Relaxed structures: SiO2

Biaxial strain was applied to SiO2 in the (0001) plane. Positive strain is tensile. The atoms and the rest of the lattice relaxed, so that the only stress is the imposed one.

SiO2 (P6222), +3% biaxial strain in the (0001) plane, relaxed in PBE (VASP):
{"group": "P6_222", "cell": {"a": 5.261, "c": 5.382}, "sites": [["O", "6j", 0.2105, 0.421, 0.5], ["Si", "3c", 0, 0.5, "2/3"]]}

SiO2 (P6222), +3% biaxial strain in the (0001) plane, other dimensions held, relaxed in PBE (VASP):
{"group": "P6_222", "cell": {"a": 5.261, "c": 5.588}, "sites": [["O", "6j", 0.2129, 0.4258, 0.5], ["Si", "3c", 0, 0.5, "2/3"]]}
